Relaxed structures: Fe3Sn

In Fe3Sn, the spins of the Fe atoms were started parallel, alternating in sign from one plane of Fe to the next, or absent. The atoms, the lattice and the sizes of the moments relaxed in each state.

Fe3Sn (P63/mmc), spins ferromagnetic, relaxed in PBE (VASP):
{"group": "P6_3/mmc", "cell": {"a": 5.463, "c": 4.311}, "sites": [["Fe", "6h", 0.1507, 0.3013, 0.25], ["Sn", "2d", "1/3", "2/3", 0.75]]}

Fe3Sn (P63/mmc), spins alternating (0001) planes, relaxed in PBE (VASP):
{"group": "P6_3/mmc", "cell": {"a": 5.347, "c": 4.452}, "sites": [["Fe", "6h", 0.1532, 0.3065, 0.75], ["Sn", "2c", "1/3", "2/3", 0.25]]}

Fe3Sn (P63/mmc), no spin, relaxed in PBE (VASP):
{"group": "P6_3/mmc", "cell": {"a": 5.334, "c": 4.167}, "sites": [["Fe", "6h", 0.1541, 0.3082, 0.25], ["Sn", "2d", "1/3", "2/3", 0.75]]}
